Relaxed structures: AuCu3Sn4

Films of AuCu3Sn4 with (10-10) faces were cut to different thicknesses. Each has the bulk's composition, and bare surfaces. The in-plane lattice was held at the bulk's, and all atoms relaxed.

The (10-10) surface of AuCu3Sn4 (P-3m1), 3.6 Å film, relaxed in r2SCAN (VASP):
8
Lattice="4.1966 0 0 0 10.3074 0 0 0 15.4106" pbc="T T F"
Sn 0 3.731 6.656
Sn 0 9.048 6.892
Cu 2.098 7.77 7.628
Cu 2.098 0 7.705
Au 2.098 5.154 7.705
Cu 2.098 2.537 7.783
Sn 0 1.26 8.518
Sn 0 6.576 8.755

The (10-10) surface of AuCu3Sn4 (P-3m1), 7.2 Å film, relaxed in r2SCAN (VASP):
16
Lattice="4.1966 0 0 0 10.3074 0 0 0 19.0264" pbc="T T F"
Sn 0 3.67 6.634
Sn 0 9.094 6.844
Au 2.098 5.155 7.712
Cu 2.098 2.531 7.797
Cu 2.098 7.835 7.802
Cu 2.098 10.292 7.854
Sn 0 1.303 8.727
Sn 0 6.56 8.766
Sn 2.098 3.748 10.26
Sn 2.098 9.004 10.3
Cu 0 0.016 11.172
Cu 0 2.472 11.225
Cu 0 7.777 11.229
Au 0 5.153 11.315
Sn 2.098 1.213 12.182
Sn 2.098 6.638 12.392

The (10-10) surface of AuCu3Sn4 (P-3m1), 10.8 Å film, relaxed in r2SCAN (VASP):
24
Lattice="4.1966 0 0 0 10.3074 0 0 0 22.6423" pbc="T T F"
Sn 0 3.706 6.625
Sn 0 9.179 6.706
Cu 2.098 7.883 7.727
Cu 2.098 0.041 7.811
Cu 2.098 2.541 7.791
Au 2.098 5.197 7.756
Sn 0 1.31 8.818
Sn 0 6.689 8.781
Sn 2.098 3.704 10.181
Sn 2.098 9.07 10.171
Cu 0 0 11.321
Au 0 5.154 11.321
Cu 0 7.827 11.286
Cu 0 2.48 11.356
Sn 2.098 1.237 12.471
Sn 2.098 6.603 12.461
Sn 0 8.997 13.824
Sn 0 3.619 13.861
Cu 2.098 10.266 14.831
Cu 2.098 2.425 14.915
Au 2.098 5.11 14.886
Cu 2.098 7.766 14.851
Sn 0 1.129 15.937
Sn 0 6.601 16.017
